Trigonal Si8Ge3C3Sn2 from first principles

Si8Ge3C3Sn2 was modelled from Si4Ge3Sn (P3m1; itself made from Ge by substitution) by replacing 50% of the Ge by C in an ordered pattern. Its cell repeats the parent's along one axis only, so it is a superlattice, whose gap and energy can be far from those of a well-mixed alloy.

We optimised the atoms and lattice with plane-wave PBE, keeping the symmetry. For comparison we relaxed it with the machine-learned potential MACE-MPA-0 and r2SCAN.

Computing times, on virtual CPUs of a shared Intel Xeon (Granite Rapids) server
Method | k-points | One run
PBE | 10×10×1 | 97 s on 1 CPU
r2SCAN | 10×10×1 | 81 s on 1 CPU
MACE-MPA-0 | n/a | under 1 s on 1 CPU
One run is the wall time to compute the 16-atom cell from scratch, at fixed geometry with those k-points, plus any analysis of its bands, orbitals and charges, which differs between methods.

The density of states is a broadened average over interpolated bands, and can be 20% or more from the value at the Fermi level itself. The formation energy's elemental references include diamond-cubic C.

The crystal is trigonal, P3m1 (No. 156), with a = 3.723 Å, c = 25.118 Å. Its sites are Si 1a (0, 0, 0.0488), 1a (0, 0, 0.5313), 1b (1/3, 2/3, 0.3358), 1b (1/3, 2/3, 0.8526), 1c (2/3, 1/3, 0.1770), 1c (2/3, 1/3, 0.6599), 1c (2/3, 1/3, 0.0821), 1c (2/3, 1/3, 0.5659); C 1a (0, 0, 0.1967), 1a (0, 0, 0.4553), 1b (1/3, 2/3, 0.9278); Ge 1a (0, 0, 0.6960), 1a (0, 0, 0.9520), 1b (1/3, 2/3, 0.4325); Sn 1a (0, 0, 0.2854), 1a (0, 0, 0.8008).

Method | Formation energy (eV/atom) | Volume per atom (Å³) | Bulk modulus (GPa) | Density of states within 0.4 eV of E_F (states/eV per atom)
PBE | 0.497 | 18.84 | n/a | 0.20
MACE-MPA-0 | 0.408 | 18.23 | 69 | n/a
r2SCAN | 0.510 | 18.47 | n/a | 0.16

It has no band gap in PBE. The tight-binding model GFN1-xTB has no result, as it relaxes the crystal to another structure.

At 0 K, MACE-MPA-0 finds it unstable, with imaginary vibration in a supercell of 64 atoms (down to 89i cm⁻¹). In PBE it is unstable against its elements.